Trigonal ZrNb2MoSi4 from first principles

ZrNb2MoSi4 was built from ZrNb2MoC4 (R-3m; itself made from ZrNb3C4 by substitution) by replacing C by Si.

r2SCAN: meta-GGA DFT (VASP), gave the structure
PBEsol: plane-wave DFT (VASP), relaxed for itself
PET-OMAD-S: machine-learned potential, relaxed for itself

Computing times, on virtual CPUs of a shared Intel Xeon server
Method | k-points | One run
r2SCAN (VASP) | 12×12×12 | 6 min on 8 CPUs
PBEsol (VASP) | 12×12×12 | 3.3 min on 6 CPUs
PET-OMAD-S | n/a | under 1 s on 1 CPU
One run is the wall time to compute the 8-atom cell from scratch, at fixed geometry with those k-points, plus any analysis of its bands, orbitals and charges, which differs between methods.

A machine-learned potential finds that this structure, once disturbed, distorts and gains at least 155 meV per atom. The density of states is a broadened average over interpolated bands, and can be 20% or more from the value at the Fermi level itself.

Property | Method and value
Formation energy (eV/atom) | r2SCAN gives −0.236, PBEsol gives −0.273, PET-OMAD-S gives −0.310
Volume per atom (Å³) | r2SCAN gives 17.21, PBEsol gives 16.81, PET-OMAD-S gives 16.73
Bulk modulus (GPa) | PET-OMAD-S gives 146
Density of states at E_F (states/eV per atom) | r2SCAN gives 0.65, PBEsol gives 0.75

It has no band gap in r2SCAN, and the states at the Fermi level are mainly Mo d and Nb d.

At 0 K, PET-OMAD-S finds it unstable, with imaginary vibration in a supercell of 32 atoms (down to 146i cm⁻¹).

The crystal is trigonal, R-3m (No. 166, hexagonal axes), with a = 3.699 Å, c = 34.864 Å. Its sites are Si 6c (0, 0, 0.3799), 6c (0, 0, 0.1299); Zr 3a (0, 0, 0); Nb 6c (0, 0, 0.2442); Mo 3b (0, 0, 1/2).